Computed properties of In2GaAlSb2As2 (P-4m2)

This crystal was derived from In2GaAlSb4 (P-4m2; itself made from InGaSb2 by substitution) by making a 4 + 4 superlattice of Sb and As (001) planes.

Structure relaxed by r2SCAN in the program VASP. Also run on that structure: the hybrid HSE06 (VASP). Relaxed separately: PBEsol (GPAW).

Computing times, on virtual CPUs of a shared server
Method | k-points | One run
r2SCAN (VASP) | 6×6×1 | not given
r2SCAN (GPAW) | 6×6×1 | 19 min on 8 CPUs
PBEsol (GPAW) | 6×6×1 | 4.4 min on 2 CPUs
MS2 (VASP) | 6×6×1 | not given
HSE06 (VASP) | 3×3×1 | not given
One run is the wall time to compute the 16-atom cell from scratch, at fixed geometry with those k-points, plus any analysis of its bands, orbitals and charges, which differs between methods.

Property | r2SCAN | HSE06 | PBEsol
Band gap (eV) | 0.35 | 0.72 | 0.00
Formation energy (eV/atom) | −0.313 | n/a | −0.163
Volume per atom (Å³) | 28.63 | n/a | 28.33
Harmonic-mean electron mass (m_e) | 0.035 | n/a | n/a
Harmonic-mean hole mass (m_e) | 0.08 | n/a | n/a

In r2SCAN the gap is direct in this ordered cell; the valence edge is mainly Sb p; the conduction edge is mainly Ga s, As s and Sb s.

At 0 K, the machine-learned potential PET-MAD-S 1.6 finds no imaginary vibration in a supercell of 64 atoms.

data_In2GaAlSb2As2
_symmetry_space_group_name_H-M 'P-4m2'
_symmetry_Int_Tables_number 115
_cell_length_a 4.327
_cell_length_b 4.327
_cell_length_c 24.468
_cell_angle_alpha 90
_cell_angle_beta 90
_cell_angle_gamma 90
loop_
_atom_site_label
_atom_site_fract_x
_atom_site_fract_y
_atom_site_fract_z
Al1 0 0 0
Al2 0 0 0.5
Ga1 0 0 0.2318
In1 0.5 0.5 0.1151
In2 0.5 0.5 0.3653
As1 0.5 0 0.1778
Sb1 0 0.5 0.2938
As2 0 0.5 0.0522
Sb2 0.5 0 0.4371

Ga has 2 As at 2.53 and 2 Sb at 2.64 Å.